Relaxed structures: RuCu3O6

In RuCu3O6, one Ru atom in 4 (site 2 of 2) was replaced by Fe, Co or Os. All runs used one cell of 40 atoms, in which the atoms and the lattice relaxed.

RuCu3O6 (R-3), spin-polarized, relaxed in r2SCAN+rVV10:
{"group": "R-3", "cell": {"a": 8.71, "c": 9.089}, "sites": [["Cu", "18f", 0.0324, 0.2902, 0.1997], ["O", "18f", 0.0129, 0.815, 0.6126], ["O", "18f", 0.0228, 0.8345, 0.1293], ["Ru", "3a", 0, 0, 0], ["Ru", "3b", 0, 0, 0.5]]}

Fe substituting for Ru (site 2 of 2) in RuCu3O6 (R-3), 1 in 4, spin-polarized, relaxed in r2SCAN:
{"group": "R-3", "cell": {"a": 8.688, "c": 18.221}, "sites": [["Cu", "18f", 0.0325, 0.2853, 0.6493], ["Cu", "18f", 0.0356, 0.407, 0.8154], ["Fe", "3b", 0, 0, 0.5], ["O", "18f", 0.0083, 0.8202, 0.4455], ["O", "18f", 0.0108, 0.8129, 0.9444], ["O", "18f", 0.0189, 0.8315, 0.6871], ["O", "18f", 0.0241, 0.8344, 0.1849], ["Ru", "3a", 0, 0, 0], ["Ru", "6c", 0, 0, 0.2481]]}

Fe substituting for Ru (site 2 of 2) in RuCu3O6 (R-3), 1 in 4, spin-polarized, relaxed in PBEsol:
{"group": "R-3", "cell": {"a": 8.656, "c": 18.166}, "sites": [["Cu", "18f", 0.0313, 0.2855, 0.6483], ["Cu", "18f", 0.0351, 0.4059, 0.8142], ["Fe", "3b", 0, 0, 0.5], ["O", "18f", 0.0085, 0.8191, 0.4457], ["O", "18f", 0.0134, 0.8158, 0.9446], ["O", "18f", 0.0193, 0.8333, 0.6863], ["O", "18f", 0.0246, 0.8363, 0.1851], ["Ru", "3a", 0, 0, 0], ["Ru", "6c", 0, 0, 0.2483]]}

Fe substituting for Ru (site 2 of 2) in RuCu3O6 (R-3), 1 in 4, spin-polarized, relaxed in r2SCAN+rVV10:
{"group": "R-3", "cell": {"a": 8.659, "c": 18.139}, "sites": [["Cu", "18f", 0.0326, 0.2849, 0.6494], ["Cu", "18f", 0.036, 0.4074, 0.8155], ["Fe", "3b", 0, 0, 0.5], ["O", "18f", 0.0101, 0.8213, 0.4452], ["O", "18f", 0.0124, 0.8134, 0.9442], ["O", "18f", 0.0176, 0.8307, 0.6867], ["O", "18f", 0.0229, 0.8336, 0.1843], ["Ru", "3a", 0, 0, 0], ["Ru", "6c", 0, 0, 0.248]]}

Co substituting for Ru (site 2 of 2) in RuCu3O6 (R-3), 1 in 4, spin-polarized, relaxed in r2SCAN:
{"group": "R-3", "cell": {"a": 8.697, "c": 18.106}, "sites": [["Co", "3b", 0, 0, 0.5], ["Cu", "18f", 0.0322, 0.2885, 0.6492], ["Cu", "18f", 0.0326, 0.4053, 0.8151], ["O", "18f", 0.0012, 0.8111, 0.4456], ["O", "18f", 0.0173, 0.8171, 0.9434], ["O", "18f", 0.0212, 0.8332, 0.6848], ["O", "18f", 0.0267, 0.836, 0.1864], ["Ru", "3a", 0, 0, 0], ["Ru", "6c", 0, 0, 0.2497]]}

Co substituting for Ru (site 2 of 2) in RuCu3O6 (R-3), 1 in 4, spin-polarized, relaxed in PBEsol (doubtful):
{"group": "R-3", "cell": {"a": 8.653, "c": 18.168}, "sites": [["Co", "3b", 0, 0, 0.5], ["Cu", "18f", 0.0306, 0.2846, 0.6486], ["Cu", "18f", 0.0323, 0.4051, 0.8131], ["O", "18f", 0.0046, 0.1909, 0.5532], ["O", "18f", 0.0175, 0.8323, 0.6847], ["O", "18f", 0.0207, 0.821, 0.9441], ["O", "18f", 0.0263, 0.8373, 0.1871], ["Ru", "3a", 0, 0, 0], ["Ru", "6c", 0, 0, 0.2493]]}

Co substituting for Ru (site 2 of 2) in RuCu3O6 (R-3), 1 in 4, spin-polarized, relaxed in r2SCAN+rVV10 (doubtful):
{"group": "R-3", "cell": {"a": 8.71, "c": 17.971}, "sites": [["Co", "3b", 0, 0, 0.5], ["Cu", "18f", 0.0321, 0.2926, 0.6493], ["Cu", "18f", 0.0364, 0.4066, 0.8166], ["O", "18f", 0.0128, 0.8143, 0.4433], ["O", "18f", 0.0169, 0.8172, 0.9427], ["O", "18f", 0.025, 0.8358, 0.684], ["O", "18f", 0.0255, 0.8356, 0.1857], ["Ru", "3a", 0, 0, 0], ["Ru", "6c", 0, 0, 0.2504]]}

Os substituting for Ru (site 2 of 2) in RuCu3O6 (R-3), 1 in 4, spin-polarized, relaxed in r2SCAN (doubtful: the cells may be in different spin or electronic states, so their differences needn't come from the stated change):
{"group": "R-3", "cell": {"a": 8.742, "c": 18.4}, "sites": [["Cu", "18f", 0.0282, 0.2838, 0.1495], ["Cu", "18f", 0.0316, 0.2862, 0.6502], ["O", "18f", 0.0134, 0.8192, 0.9449], ["O", "18f", 0.0151, 0.8248, 0.4447], ["O", "18f", 0.0201, 0.8324, 0.6867], ["O", "18f", 0.0215, 0.8336, 0.1863], ["Os", "3b", 0, 0, 0.5], ["Ru", "3a", 0, 0, 0], ["Ru", "6c", 0, 0, 0.2495]]}

Os substituting for Ru (site 2 of 2) in RuCu3O6 (R-3), 1 in 4, spin-polarized, relaxed in PBEsol (doubtful):
{"group": "R-3", "cell": {"a": 8.702, "c": 18.312}, "sites": [["Cu", "18f", 0.0272, 0.2848, 0.1495], ["Cu", "18f", 0.0314, 0.2888, 0.649], ["O", "18f", 0.0072, 0.8124, 0.945], ["O", "18f", 0.0183, 0.8246, 0.4443], ["O", "18f", 0.0217, 0.8357, 0.1848], ["O", "18f", 0.023, 0.836, 0.6867], ["Os", "3b", 0, 0, 0.5], ["Ru", "3a", 0, 0, 0], ["Ru", "6c", 0, 0, 0.2493]]}

Os substituting for Ru (site 2 of 2) in RuCu3O6 (R-3), 1 in 4, spin-polarized, relaxed in r2SCAN+rVV10 (doubtful: the cells may be in different spin or electronic states, so their differences needn't come from the stated change):
{"group": "R-3", "cell": {"a": 8.717, "c": 18.292}, "sites": [["Cu", "18f", 0.0284, 0.2839, 0.1497], ["Cu", "18f", 0.0319, 0.2862, 0.6503], ["O", "18f", 0.0151, 0.8194, 0.9446], ["O", "18f", 0.0164, 0.8251, 0.4444], ["O", "18f", 0.019, 0.8318, 0.6861], ["O", "18f", 0.0207, 0.8331, 0.1858], ["Os", "3b", 0, 0, 0.5], ["Ru", "3a", 0, 0, 0], ["Ru", "6c", 0, 0, 0.2495]]}
